Relaxed structures: CoAuAgIn

Hydrostatic pressure was applied to CoAuAgIn. The atoms and the lattice relaxed at each pressure.

CoAuAgIn (I-4m2), at 1.5 GPa, spin-polarized, relaxed in PBEsol (VASP):
{"group": "I-4m2", "cell": {"a": 4.525, "c": 6.199}, "sites": [["Ag", "2c", 0, 0.5, 0.25], ["Au", "2b", 0, 0, 0.5], ["Co", "2d", 0, 0.5, 0.75], ["In", "2a", 0, 0, 0]]}

CoAuAgIn (I-4m2), at 3 GPa, spin-polarized, relaxed in PBEsol (VASP):
{"group": "I-4m2", "cell": {"a": 4.521, "c": 6.146}, "sites": [["Ag", "2c", 0, 0.5, 0.25], ["Au", "2b", 0, 0, 0.5], ["Co", "2d", 0, 0.5, 0.75], ["In", "2a", 0, 0, 0]]}

CoAuAgIn (I-4m2), at 6 GPa, spin-polarized, relaxed in PBEsol (VASP):
{"group": "I-4m2", "cell": {"a": 4.5, "c": 6.085}, "sites": [["Ag", "2c", 0, 0.5, 0.25], ["Au", "2b", 0, 0, 0.5], ["Co", "2d", 0, 0.5, 0.75], ["In", "2a", 0, 0, 0]]}
